Relaxed structures: Bi4S3

In Bi4S3, one S atom in 12 (6-fold site) was replaced by P, Se or Te. All runs used one cell of 28 atoms, in which the atoms and the lattice relaxed.

P substituting for S (6-fold site) in Bi4S3 (R-3m), 1 in 12, relaxed in r2SCAN+D3(BJ):
{"group": "R-3m", "cell": {"a": 8.227, "c": 40.513}, "sites": [["Bi", "6c", 0, 0, 0.1444], ["Bi", "6c", 0, 0, 0.2889], ["Bi", "18h", 0.0017, 0.5008, 0.1438], ["Bi", "18h", 0.0053, 0.5027, 0.71], ["P", "3a", 0, 0, 0], ["S", "6c", 0, 0, 0.4122], ["S", "9e", 0, 0.5, 0], ["S", "18h", 0.0018, 0.5009, 0.4123]]}

P substituting for S (6-fold site) in Bi4S3 (R-3m), 1 in 12, relaxed in rVV10:
{"group": "R-3m", "cell": {"a": 8.406, "c": 40.073}, "sites": [["Bi", "6c", 0, 0, 0.1435], ["Bi", "6c", 0, 0, 0.2881], ["Bi", "18h", 0.0019, 0.5009, 0.1429], ["Bi", "18h", 0.0053, 0.5027, 0.7109], ["P", "3a", 0, 0, 0], ["S", "6c", 0, 0, 0.4143], ["S", "9e", 0, 0.5, 0], ["S", "18h", 0.0018, 0.5009, 0.4142]]}

Se substituting for S (6-fold site) in Bi4S3 (R-3m), 1 in 12, relaxed in r2SCAN+D3(BJ):
{"group": "R-3m", "cell": {"a": 8.338, "c": 39.981}, "sites": [["Bi", "6c", 0, 0, 0.1441], ["Bi", "6c", 0, 0, 0.2895], ["Bi", "18h", 0.0009, 0.5004, 0.8554], ["Bi", "18h", 0.0036, 0.5018, 0.2882], ["S", "6c", 0, 0, 0.4136], ["S", "9e", 0, 0.5, 0], ["S", "18h", 0.0014, 0.5007, 0.412], ["Se", "3a", 0, 0, 0]]}

Se substituting for S (6-fold site) in Bi4S3 (R-3m), 1 in 12, relaxed in rVV10:
{"group": "R-3m", "cell": {"a": 8.511, "c": 39.62}, "sites": [["Bi", "6c", 0, 0, 0.1432], ["Bi", "6c", 0, 0, 0.2886], ["Bi", "18h", 0.0011, 0.5006, 0.8562], ["Bi", "18h", 0.0037, 0.5019, 0.2872], ["S", "6c", 0, 0, 0.4156], ["S", "9e", 0, 0.5, 0], ["S", "18h", 0.0016, 0.5008, 0.414], ["Se", "3a", 0, 0, 0]]}

Te substituting for S (6-fold site) in Bi4S3 (R-3m), 1 in 12, relaxed in r2SCAN+D3(BJ):
{"group": "R-3m", "cell": {"a": 8.373, "c": 40.07}, "sites": [["Bi", "6c", 0, 0, 0.1436], ["Bi", "6c", 0, 0, 0.2901], ["Bi", "18h", 0.0026, 0.5013, 0.855], ["Bi", "18h", 0.0094, 0.5047, 0.2862], ["S", "6c", 0, 0, 0.4169], ["S", "9e", 0, 0.5, 0], ["S", "18h", 0.004, 0.502, 0.4123], ["Te", "3a", 0, 0, 0]]}

Te substituting for S (6-fold site) in Bi4S3 (R-3m), 1 in 12, relaxed in rVV10:
{"group": "R-3m", "cell": {"a": 8.545, "c": 39.767}, "sites": [["Bi", "6c", 0, 0, 0.1427], ["Bi", "6c", 0, 0, 0.2891], ["Bi", "18h", 0.003, 0.5015, 0.8558], ["Bi", "18h", 0.0098, 0.5049, 0.2854], ["S", "6c", 0, 0, 0.4186], ["S", "9e", 0, 0.5, 0], ["S", "18h", 0.0042, 0.5021, 0.4142], ["Te", "3a", 0, 0, 0]]}
